Pd5Ag2Cu (I4/mmm)

Pd5Ag2Cu was built from Pd5Au2Cu (I4/mmm) by replacing Au by Ag.

Method
The DFT code relaxed the cell in r2SCAN, with the DFT code's soft PAW datasets, plane waves to 500 eV, Gaussian smearing of 0.1 eV. A copy was also relaxed with the hybrid HSE06 and PBEsol.

Computing times, on virtual CPUs of a shared AMD EPYC server
Method | k-points | One run
r2SCAN | 10×10×10 | 92 s on 1 CPU
PBEsol | 10×10×10 | 65 s on 1 CPU
r2SCAN+SOC | 10×10×10 | 86 s on 2 CPUs
HSE06 | 8×8×8 | 39 s on 12 CPUs
HSE12 | 8×8×8 | 43 s on 12 CPUs
One run is the wall time to compute the 8-atom cell from scratch, at fixed geometry with those k-points, plus any analysis of its bands, orbitals and charges, which differs between methods.

The resistivity is only the part that phonons cause in a perfect, ordered crystal, by the Boltzmann equation with harmonic phonons and no thermal expansion. In tests, half of 74 compounds measured 1.1 to 2 times r2SCAN's value, or 1.2 to 2.1 times PBEsol's, in part from their defects. A quarter measured more, carbides often several times as much, and a few about a third less than was computed. The mean over directions is the inverse of the mean conductivity, and is near a polycrystal's value. HSE06 tends to make a metal's bands too wide and its moments too large, so a GGA is often nearer to measurement.

Structure
The crystal is tetragonal (I4/mmm). Its primitive cell in extended XYZ format, in Å:
8
Lattice="-2.7635 2.7635 3.9472 2.7635 -2.7635 3.9472 2.7635 2.7635 -3.9472" pbc="T T T"
Cu 0 0 3.947
Pd 0 0 0
Pd 1.382 1.382 1.974
Pd -1.382 1.382 1.974
Pd 1.382 1.382 -1.974
Pd 1.382 -1.382 1.974
Ag 0 2.764 0
Ag 2.764 0 0

Properties
Property | Method and value
Formation energy (eV/atom) | r2SCAN gives −0.042, HSE06 gives −0.097, PBEsol gives −0.022
Volume per atom (Å³) | r2SCAN gives 15.07, HSE06 gives 15.24, PBEsol gives 14.68
Resistivity from phonons at 300 K (mean over directions), in μΩ cm | r2SCAN gives 4.98, PBEsol gives 4.70
Bulk modulus (GPa) | PBEsol gives 176

It has no band gap in r2SCAN, and the states at the Fermi level are mainly Pd d. It has none in HSE06 or HSE12 either.

Stability
At 0 K, r2SCAN finds no imaginary vibration in a supercell of 64 atoms.